Relaxed structures: TaNi3

In TaNi3, a fraction x of the Ta atoms was replaced by Nb. Every composition used one cell of 16 atoms with 4 of these sites, and the atoms and the lattice relaxed.

TaNi3 (Fmmm), relaxed in r2SCAN (VASP):
{"group": "Fmmm", "cell": {"a": 5.09, "b": 5.092, "c": 7.429}, "sites": [["Ni", "4b", 0, 0, 0.5], ["Ni", "8f", 0.25, 0.25, 0.25], ["Ta", "4a", 0, 0, 0]]}

TaNi3 (Fmmm), relaxed in PBEsol (VASP):
{"group": "Fmmm", "cell": {"a": 5.07, "b": 5.073, "c": 7.4}, "sites": [["Ni", "4b", 0, 0, 0.5], ["Ni", "8f", 0.25, 0.25, 0.25], ["Ta", "4a", 0, 0, 0]]}

Ta3NbNi12 (Immm), relaxed in PBEsol (VASP):
{"group": "Immm", "cell": {"a": 5.074, "b": 7.399, "c": 10.14}, "sites": [["Nb", "2a", 0, 0, 0], ["Ni", "2b", 0, 0.5, 0.5], ["Ni", "2d", 0, 0.5, 0], ["Ni", "4i", 0, 0, 0.2498], ["Ni", "16o", 0.25, 0.2498, 0.375], ["Ta", "2c", 0, 0, 0.5], ["Ta", "4j", 0, 0.5, 0.2499]]}

TaNbNi6 (Cmmm), relaxed in PBEsol (VASP):
{"group": "Cmmm", "cell": {"a": 5.074, "b": 7.396, "c": 5.072}, "sites": [["Nb", "2c", 0, 0.5, 0.5], ["Ni", "2b", 0, 0.5, 0], ["Ni", "2d", 0, 0, 0.5], ["Ni", "8m", 0.25, 0.25, 0.2499], ["Ta", "2a", 0, 0, 0]]}

TaNb3Ni12 (Immm), relaxed in PBEsol (VASP):
{"group": "Immm", "cell": {"a": 5.073, "b": 7.393, "c": 10.146}, "sites": [["Nb", "2b", 0, 0.5, 0.5], ["Nb", "4i", 0, 0, 0.25], ["Ni", "2a", 0, 0, 0], ["Ni", "2c", 0, 0, 0.5], ["Ni", "4j", 0, 0.5, 0.2502], ["Ni", "16o", 0.2499, 0.2502, 0.125], ["Ta", "2d", 0, 0.5, 0]]}

NbNi3 (Fmmm), relaxed in r2SCAN (VASP):
{"group": "Fmmm", "cell": {"a": 5.096, "b": 5.097, "c": 7.423}, "sites": [["Nb", "4a", 0, 0, 0], ["Ni", "4b", 0, 0, 0.5], ["Ni", "8f", 0.25, 0.25, 0.25]]}

NbNi3 (Fmmm), relaxed in PBEsol (VASP):
{"group": "Fmmm", "cell": {"a": 5.072, "b": 5.075, "c": 7.39}, "sites": [["Nb", "4a", 0, 0, 0], ["Ni", "4b", 0, 0, 0.5], ["Ni", "8f", 0.25, 0.25, 0.25]]}
